Relaxed structures: GaAlO3

One point defect at a time was put into GaAlO3: O vacancy (next to 1 Al and 3 Ga); O vacancy (next to 3 Al); Ga vacancy (6-fold site). The perfect cell has 30 atoms. Its lattice was held, and the atoms relaxed.

A neutral O vacancy (next to 1 Al and 3 Ga) in GaAlO3 (Cm), 30-atom cell, relaxed in PBEsol:
29
Lattice="-1.3627 2.9808 5.5553 -4.6705 1.4904 -5.5524 -6.0332 -4.4713 0.0029" pbc="T T T"
O -5.038 -0.05 -4.118
Al -9.298 -1.497 -3.835
O -9.37 -0.056 -2.456
O -3.353 1.542 -2.47
Ga -7.459 -2.993 -1.809
Ga -7.479 0.084 -1.683
O -5.537 0.011 -1.407
O -5.554 2.982 -1.414
Al -4.621 -1.492 -1.135
Al -10.638 -0.015 -1.139
Al -4.61 1.503 -1.125
O -7.839 -1.488 -0.675
O -1.867 0.023 -0.626
O -7.9 1.513 -0.529
O -4.258 -1.501 0.611
O -10.285 -0.004 0.607
O -4.196 1.49 0.597
Ga -7.38 -1.46 1.117
Ga -1.355 -0.045 1.134
O -6.421 -2.987 1.42
O -6.39 0.034 1.424
Ga -7.661 1.479 1.411
Al -4.565 0.016 1.732
Al -4.571 2.955 1.732
O -8.759 -1.495 2.38
O -2.728 -0.013 2.411
O -4.739 1.488 3.108
Ga -2.828 1.48 3.836
O -6.897 -0.014 4.147

A neutral Ga vacancy (6-fold site) in GaAlO3 (Cm), 30-atom cell, spin-polarized, relaxed in PBEsol:
29
Lattice="-1.3627 2.9808 5.5553 -4.6705 1.4904 -5.5524 -6.0332 -4.4713 0.0029" pbc="T T T"
O -4.976 0.02 -4.15
Al -9.149 -1.513 -3.732
O -7.383 -1.342 -3.219
O -3.51 1.505 -2.555
O -9.427 0.005 -2.49
Ga -7.451 -0.041 -1.793
O -5.55 -0.012 -1.365
O -5.538 2.995 -1.402
Al -4.573 -1.475 -1.125
Al -10.582 -0.025 -1.124
Al -4.591 1.49 -1.13
O -7.857 1.482 -0.628
O -8.189 -1.272 -0.504
O -2.194 -0.214 -0.505
O -4.241 -1.461 0.623
O -10.193 -0.021 0.618
O -4.294 1.48 0.621
Ga -1.367 -0.001 1.116
Ga -7.376 1.5 1.141
O -6.327 -2.975 1.248
Ga -7.432 -1.486 1.157
O -6.397 -0.013 1.537
Al -4.536 0.02 1.798
Al -4.511 2.983 1.819
O -2.697 0.014 2.41
O -2.739 2.826 2.37
O -4.768 1.468 3.084
Ga -2.791 1.529 3.785
O -6.82 -0.012 4.241
